Relaxed structures: NiB

One point defect at a time was put into NiB: B vacancy; Ni vacancy; H interstitial. The perfect cell has 24 atoms. Its lattice was held, and the atoms relaxed.

A neutral H interstitial in NiB (Cmcm), 24-atom cell, relaxed in PBEsol (VASP):
{"group": "Imm2", "cell": {"a": 5.939, "b": 8.672, "c": 7.312}, "sites": [["B", "2a", 0, 0, 0.9459], ["B", "2b", 0, 0.5, 0.4463], ["B", "4c", 0.2479, 0.5, 0.3125], ["B", "4d", 0, 0.1708, 0.4393], ["B", "4d", 0, 0.3316, 0.9434], ["B", "8e", 0.2498, 0.1668, 0.3071], ["H", "2a", 0, 0, 0.5991], ["Ni", "2a", 0, 0, 0.229], ["Ni", "2b", 0, 0.5, 0.7286], ["Ni", "4c", 0.2395, 0.5, 0.0214], ["Ni", "4d", 0, 0.168, 0.7289], ["Ni", "4d", 0, 0.3344, 0.2292], ["Ni", "8e", 0.2499, 0.3329, 0.5232]]}
